Relaxed structures: LaBi2FeO6

In LaBi2FeO6 at 20 GPa, every La atom was replaced by Al, Sc, Ce or Lu. Each began in the structure of LaBi2FeO6, and the atoms and the lattice relaxed at 20 GPa within its symmetry.

LaBi2FeO6 (R3), at 20 GPa, spin-polarized, relaxed in PBEsol (VASP):
{"group": "R3", "cell": {"a": 5.786, "c": 12.965}, "sites": [["Bi", "3a", 0, 0, 0.4919], ["Bi", "3a", 0, 0, 0.9908], ["Fe", "3a", 0, 0, 0.2266], ["La", "3a", 0, 0, 0.7438], ["O", "9b", 0.0708, 0.3382, 0.2844], ["O", "9b", 0.0794, 0.6677, 0.7826]]}

AlBi2FeO6 (R3), at 20 GPa, spin-polarized, relaxed in PBEsol (VASP):
{"group": "R3", "cell": {"a": 5.251, "c": 12.419}, "sites": [["Al", "3a", 0, 0, 0.7154], ["Bi", "3a", 0, 0, 0.4672], ["Bi", "3a", 0, 0, 0.9638], ["Fe", "3a", 0, 0, 0.2154], ["O", "9b", 0.0053, 0.5592, 0.4668], ["O", "9b", 0.1128, 0.3388, 0.2973]]}

ScBi2FeO6 (R3), at 20 GPa, spin-polarized, relaxed in PBEsol (VASP):
{"group": "R3", "cell": {"a": 5.451, "c": 12.517}, "sites": [["Bi", "3a", 0, 0, 0.4581], ["Bi", "3a", 0, 0, 0.9725], ["Fe", "3a", 0, 0, 0.2154], ["O", "9b", 0.0207, 0.4349, 0.9648], ["O", "9b", 0.1015, 0.7477, 0.7994], ["Sc", "3a", 0, 0, 0.7154]]}

CeBi2FeO6 (R3), at 20 GPa, relaxed in PBEsol (VASP):
{"group": "R3", "cell": {"a": 5.795, "c": 12.141}, "sites": [["Bi", "3a", 0, 0, 0.4484], ["Bi", "3a", 0, 0, 0.9826], ["Ce", "3a", 0, 0, 0.7156], ["Fe", "3a", 0, 0, 0.2155], ["O", "9b", 0.0413, 0.4238, 0.9667], ["O", "9b", 0.0908, 0.7152, 0.7972]]}

LuBi2FeO6 (R-3), at 20 GPa, spin-polarized, relaxed in PBEsol (VASP):
{"group": "R-3", "cell": {"a": 5.609, "c": 12.449}, "sites": [["Bi", "6c", 0, 0, 0.2364], ["Fe", "3a", 0, 0, 0], ["Lu", "3b", 0, 0, 0.5], ["O", "18f", 0.0377, 0.4322, 0.7523]]}
